Relaxed structures: MgBeHg4S6

In MgBeHg4S6, every Hg atom was replaced by Zn, Cd or Pb. Each began in the structure of MgBeHg4S6, and the atoms and the lattice relaxed within its symmetry.

MgBeHg4S6 (Cm), relaxed in HSE06 (VASP):
{"group": "Cm", "cell": {"a": 6.953, "b": 12.032, "c": 6.591, "beta": 90.11}, "sites": [["Be", "2a", 0.1658, 0, 0.0051], ["Hg", "4b", 0.1702, 0.3361, 0.0011], ["Hg", "4b", 0.3223, 0.157, 0.4971], ["Mg", "2a", 0.3482, 0.5, 0.5003], ["S", "2a", 0.1522, 0, 0.6821], ["S", "2a", 0.3808, 0.5, 0.1281], ["S", "4b", 0.1711, 0.3388, 0.6129], ["S", "4b", 0.3129, 0.1452, 0.1103]]}

MgBeZn4S6 (Cm), relaxed in PBEsol (VASP):
{"group": "Cm", "cell": {"a": 6.504, "b": 11.266, "c": 6.163, "beta": 90.05}, "sites": [["Be", "2a", 0.3295, 0.5, 0.9983], ["Mg", "2a", 0.1583, 0, 0.4995], ["S", "2a", 0.1432, 0, 0.8949], ["S", "2a", 0.3203, 0.5, 0.3403], ["S", "4b", 0.1779, 0.345, 0.8786], ["S", "4b", 0.3401, 0.1727, 0.3751], ["Zn", "4b", 0.1714, 0.3375, 0.5016], ["Zn", "4b", 0.335, 0.1684, 0.999]]}

MgBeZn4S6 (Cm), relaxed in r2SCAN (VASP):
{"group": "Cm", "cell": {"a": 6.538, "b": 11.323, "c": 6.191, "beta": 90.06}, "sites": [["Be", "2a", 0.1704, 0, 0.0014], ["Mg", "2a", 0.3411, 0.5, 0.5013], ["S", "2a", 0.1779, 0, 0.6584], ["S", "2a", 0.3567, 0.5, 0.1078], ["S", "4b", 0.1605, 0.328, 0.6243], ["S", "4b", 0.3224, 0.1553, 0.1213], ["Zn", "4b", 0.1655, 0.332, 0.0006], ["Zn", "4b", 0.3286, 0.1625, 0.4986]]}

MgBeCd4S6 (Cm), relaxed in PBEsol (VASP):
{"group": "Cm", "cell": {"a": 6.889, "b": 11.92, "c": 6.49, "beta": 90.08}, "sites": [["Be", "2a", 0.1658, 0, 0.004], ["Cd", "4b", 0.1689, 0.3349, 0.0031], ["Cd", "4b", 0.3241, 0.1583, 0.4988], ["Mg", "2a", 0.3477, 0.5, 0.4998], ["S", "2a", 0.1561, 0, 0.6782], ["S", "2a", 0.3772, 0.5, 0.1235], ["S", "4b", 0.1703, 0.3376, 0.6139], ["S", "4b", 0.3134, 0.146, 0.1106]]}

MgBeCd4S6 (Cm), relaxed in r2SCAN (VASP):
{"group": "Cm", "cell": {"a": 6.947, "b": 12.02, "c": 6.523, "beta": 90.09}, "sites": [["Be", "2a", 0.165, 0, 0.0037], ["Cd", "4b", 0.1692, 0.3352, 0.0035], ["Cd", "4b", 0.3243, 0.1584, 0.4996], ["Mg", "2a", 0.3472, 0.5, 0.5007], ["S", "2a", 0.154, 0, 0.6771], ["S", "2a", 0.3775, 0.5, 0.1261], ["S", "4b", 0.1714, 0.3385, 0.6127], ["S", "4b", 0.3132, 0.1459, 0.1097]]}

MgBePb4S6 (Cm), relaxed in PBEsol (VASP):
{"group": "Cm", "cell": {"a": 5.879, "b": 16.538, "c": 5.885, "beta": 90.99}, "sites": [["Be", "2a", 0.1697, 0, 0.0062], ["Mg", "2a", 0.3134, 0.5, 0.4729], ["Pb", "4b", 0.2253, 0.3416, 0.9511], ["Pb", "4b", 0.2517, 0.1592, 0.4524], ["S", "2a", 0.2238, 0, 0.3602], ["S", "2a", 0.3233, 0.5, 0.906], ["S", "4b", 0.2404, 0.3538, 0.4274], ["S", "4b", 0.2674, 0.1222, 0.9173]]}

MgBePb4S6 (Cm), relaxed in r2SCAN (VASP):
{"group": "Cm", "cell": {"a": 6.131, "b": 16.657, "c": 6.047, "beta": 90.52}, "sites": [["Be", "2a", 0.325, 0.5, 0.9981], ["Mg", "2a", 0.185, 0, 0.5186], ["Pb", "4b", 0.2334, 0.3452, 0.5362], ["Pb", "4b", 0.2821, 0.1537, 0.0384], ["S", "2a", 0.1575, 0, 0.105], ["S", "2a", 0.3038, 0.5, 0.6473], ["S", "4b", 0.2136, 0.3822, 0.0883], ["S", "4b", 0.2852, 0.1402, 0.5817]]}

MgBeCd4S6 (Cm), held on the lattice of MgBeHg4S6, relaxed in HSE06 (VASP):
{"group": "Cm", "cell": {"a": 6.953, "b": 12.031, "c": 6.591, "beta": 90.11}, "sites": [["Be", "2a", 0.1649, 0, 0.0044], ["Cd", "4b", 0.1689, 0.3351, 0.0014], ["Cd", "4b", 0.3243, 0.1583, 0.4989], ["Mg", "2a", 0.3481, 0.5, 0.5002], ["S", "2a", 0.1548, 0, 0.6786], ["S", "2a", 0.3774, 0.5, 0.1259], ["S", "4b", 0.1715, 0.3384, 0.6135], ["S", "4b", 0.3128, 0.1457, 0.1109]]}

MgBeCd4S6 (Cm), held on the lattice of MgBeHg4S6, relaxed in PBEsol (VASP):
{"group": "Cm", "cell": {"a": 6.905, "b": 11.937, "c": 6.566, "beta": 90.17}, "sites": [["Be", "2a", 0.1657, 0, 0.0041], ["Cd", "4b", 0.1686, 0.3349, 0.0013], ["Cd", "4b", 0.3241, 0.1582, 0.498], ["Mg", "2a", 0.348, 0.5, 0.4992], ["S", "2a", 0.1564, 0, 0.679], ["S", "2a", 0.377, 0.5, 0.124], ["S", "4b", 0.1703, 0.3375, 0.6149], ["S", "4b", 0.3135, 0.1462, 0.1118]]}

MgBeCd4S6 (Cm), held on the lattice of MgBeHg4S6, relaxed in r2SCAN (VASP):
{"group": "Cm", "cell": {"a": 6.962, "b": 12.033, "c": 6.602, "beta": 90.17}, "sites": [["Be", "2a", 0.1649, 0, 0.0039], ["Cd", "4b", 0.1689, 0.3351, 0.0015], ["Cd", "4b", 0.3243, 0.1583, 0.4986], ["Mg", "2a", 0.3476, 0.5, 0.5002], ["S", "2a", 0.1543, 0, 0.678], ["S", "2a", 0.3772, 0.5, 0.1268], ["S", "4b", 0.1714, 0.3385, 0.6137], ["S", "4b", 0.3134, 0.146, 0.1109]]}
